Relaxed structures: W4Se5Te3

Biaxial strain was applied to W4Se5Te3 in the (100) plane. Positive strain is tensile. Indices refer to the conventional cell of the ordered crystal (Cm). On the hexagonal axes of the simpler crystal in which Se and Te aren't told apart, (100) is of the type {0001}. The atoms and the rest of the lattice relaxed, so that the only stress is the imposed one.

W4Se5Te3 (Cm), +0.8% biaxial strain in the (100) plane, relaxed in PBE+D3(BJ) (VASP):
{"group": "Cm", "cell": {"a": 27.027, "b": 3.389, "c": 5.847, "beta": 101.44}, "sites": [["Se", "2a", 0.0652, 0.5, 0.2456], ["Se", "2a", 0.189, 0, 0.8592], ["Se", "2a", 0.1902, 0.5, 0.3607], ["Se", "2a", 0.3122, 0.5, 0.1429], ["Se", "2a", 0.4353, 0, 0.7564], ["Te", "2a", 0.0565, 0, 0.7385], ["Te", "2a", 0.3028, 0, 0.6322], ["Te", "2a", 0.4456, 0.5, 0.2618], ["W", "2a", 0.1275, 0, 0.4658], ["W", "2a", 0.1276, 0.5, 0.9732], ["W", "2a", 0.3737, 0, 0.0326], ["W", "2a", 0.3743, 0.5, 0.5311]]}

W4Se5Te3 (Cm), +1.6% biaxial strain in the (100) plane, relaxed in PBE+D3(BJ) (VASP):
{"group": "Cm", "cell": {"a": 26.95, "b": 3.415, "c": 5.894, "beta": 101.57}, "sites": [["Se", "2a", 0.0648, 0.5, 0.2439], ["Se", "2a", 0.1876, 0, 0.857], ["Se", "2a", 0.3099, 0, 0.6392], ["Se", "2a", 0.3113, 0.5, 0.141], ["Se", "2a", 0.4347, 0, 0.7542], ["Te", "2a", 0.0546, 0, 0.7385], ["Te", "2a", 0.197, 0.5, 0.3678], ["Te", "2a", 0.4433, 0.5, 0.2613], ["W", "2a", 0.1257, 0, 0.4689], ["W", "2a", 0.1262, 0.5, 0.9675], ["W", "2a", 0.3724, 0, 0.0262], ["W", "2a", 0.3725, 0.5, 0.5345]]}

W4Se5Te3 (Cm), +2.4% biaxial strain in the (100) plane, relaxed in PBE+D3(BJ) (VASP):
{"group": "Cm", "cell": {"a": 26.874, "b": 3.442, "c": 5.94, "beta": 101.69}, "sites": [["Se", "2a", 0.0654, 0.5, 0.2457], ["Se", "2a", 0.1885, 0, 0.8585], ["Se", "2a", 0.19, 0.5, 0.3607], ["Se", "2a", 0.3126, 0.5, 0.1434], ["Se", "2a", 0.435, 0, 0.7562], ["Te", "2a", 0.0569, 0, 0.7387], ["Te", "2a", 0.3032, 0, 0.6325], ["Te", "2a", 0.4453, 0.5, 0.2615], ["W", "2a", 0.1275, 0, 0.4649], ["W", "2a", 0.1276, 0.5, 0.974], ["W", "2a", 0.3738, 0, 0.0326], ["W", "2a", 0.3743, 0.5, 0.5313]]}

W4Se5Te3 (Cm), +2.4% biaxial strain in the (100) plane, other dimensions held, relaxed in PBE+D3(BJ) (VASP):
{"group": "Cm", "cell": {"a": 27.13, "b": 3.442, "c": 5.94, "beta": 101.57}, "sites": [["Se", "2a", 0.066, 0.5, 0.2468], ["Se", "2a", 0.1879, 0, 0.8584], ["Se", "2a", 0.1894, 0.5, 0.3607], ["Se", "2a", 0.3133, 0.5, 0.1435], ["Se", "2a", 0.4345, 0, 0.755], ["Te", "2a", 0.0574, 0, 0.7396], ["Te", "2a", 0.3037, 0, 0.6326], ["Te", "2a", 0.4447, 0.5, 0.2607], ["W", "2a", 0.1275, 0, 0.4653], ["W", "2a", 0.1276, 0.5, 0.9745], ["W", "2a", 0.3738, 0, 0.0321], ["W", "2a", 0.3743, 0.5, 0.5309]]}
